Trigonal Cd4Mg2SeS5 from first principles

This crystal was derived from Cd2HgS3 (P3m1; itself made from CdS by substitution) by replacing 16.7% of the S by Se in an ordered pattern, then replacing Hg by Mg.

How was it computed?
The geometry is from PBEsol (our DFT code, 420 eV cutoff) under symmetry constraints. Single-point runs followed with the hybrid HSE06@PBE (GPAW). Values from the machine-learned potential MACE-MPA-0+D3(BJ) follow a separate relaxation.

Computing times, on virtual CPUs of a shared Intel Xeon (Granite Rapids) server
Method | k-points | One run
PBEsol (our DFT code) | 7×7×1 | not given
GLLB-SC (GPAW) | 7×7×1 | 80 s on 2 CPUs
HSE06@PBE (GPAW) | 4×4×1 | 2.5 min on 2 CPUs
MACE-MPA-0+D3(BJ) | n/a | under 1 s on 1 CPU
One run is the wall time to compute the 12-atom cell from scratch, at fixed geometry with those k-points, plus any analysis of its bands, orbitals and charges, which differs between methods.

The formation energy's elemental references include the S8 molecule.

Where are the atoms?
Trigonal, P3m1 (No. 156), with a = 4.110 Å, c = 20.123 Å
Se 1a (0, 0, 0.1233)
S 1b (1/3, 2/3, 0.2996), 1c (2/3, 1/3, 0.4676), 1a (0, 0, 0.6252), 1b (1/3, 2/3, 0.7832), 1c (2/3, 1/3, 0.9507)
Cd 1a (0, 0, 0.9927), 1b (1/3, 2/3, 0.1748), 1c (2/3, 1/3, 0.3421), 1c (2/3, 1/3, 0.8255)
Mg 1a (0, 0, 0.5035), 1b (1/3, 2/3, 0.6618)

What does the calculation predict?
Property | Method and value
Band gap (eV) | PBEsol gives 0.94, HSE06@PBE gives 1.87
Formation energy (eV/atom) | PBEsol gives −0.882, MACE-MPA-0+D3(BJ) gives −0.926
Volume per atom (Å³) | PBEsol gives 24.53, MACE-MPA-0+D3(BJ) gives 24.85
Bulk modulus (GPa) | PBEsol gives 58, MACE-MPA-0+D3(BJ) gives 56

In PBEsol the gap is direct; the valence edge is mainly Se p; the conduction edge is mainly Cd s and S s.

What is known of its stability?
At 0 K, PBEsol finds a vibration that is very soft or unstable.